Relaxed structures: TiCr3O6

Shear strain was applied to TiCr3O6 between [1-100] and [0001]. The strain is the decrease of the right angle between them, in hundredths of a radian. Only the atoms relaxed in the strained cells.

TiCr3O6 (R3), spin-polarized, unstable to distortion according to a learned potential, relaxed in PBE (Quantum ESPRESSO):
{"group": "R3", "cell": {"a": 4.981, "c": 13.937}, "sites": [["Cr", "3a", 0, 0, 0.1536], ["Cr", "3a", 0, 0, 0.3454], ["Cr", "3a", 0, 0, 0.6564], ["O", "9b", 0.0017, 0.6889, 0.7493], ["O", "9b", 0.0021, 0.3123, 0.2493], ["Ti", "3a", 0, 0, 0.8489]]}

TiCr3O6 (R3), +1.5% shear strain between [1-100] and [0001], spin-polarized, relaxed in PBE (Quantum ESPRESSO):
10
Lattice="-1.4728 -4.6564 -2.4906 2.8411 -4.624 0 -1.4728 -4.6564 2.4906" pbc="T T T"
O -0.145 -8.145 -1.727
O 1.388 -5.811 -0.943
O -1.567 -5.833 -0.761
Cr -0.095 -11.796 -0.007
Cr -0.067 -9.123 -0.001
Cr -0.039 -4.789 0.002
Ti -0.009 -2.106 0.007
O 1.466 -8.123 0.779
O -1.506 -8.149 0.94
O 0.051 -5.807 1.711

TiCr3O6 (R3), +3% shear strain between [1-100] and [0001], spin-polarized, relaxed in PBE (Quantum ESPRESSO):
10
Lattice="-1.5076 -4.6672 -2.4906 2.8063 -4.6024 0 -1.5076 -4.6672 2.4906" pbc="T T T"
O -0.201 -8.153 -1.733
O 1.345 -5.803 -0.948
O -1.606 -5.85 -0.756
Cr -0.19 -11.797 -0.013
Cr -0.134 -9.124 -0.001
Cr -0.077 -4.789 0.004
Ti -0.017 -2.105 0.012
O 1.399 -8.107 0.774
O -1.566 -8.159 0.944
O 0.003 -5.797 1.715

TiCr3O6 (R3), +4.5% shear strain between [1-100] and [0001], spin-polarized, relaxed in PBE (Quantum ESPRESSO):
10
Lattice="-1.5424 -4.6779 -2.4906 2.7714 -4.5809 0 -1.5424 -4.6779 2.4906" pbc="T T T"
O -0.257 -8.16 -1.738
O 1.302 -5.794 -0.952
O -1.645 -5.867 -0.751
Cr -0.284 -11.8 -0.016
Cr -0.201 -9.124 -0.002
Cr -0.116 -4.79 0.006
Ti -0.026 -2.102 0.016
O 1.332 -8.089 0.769
O -1.627 -8.17 0.949
O -0.046 -5.788 1.719
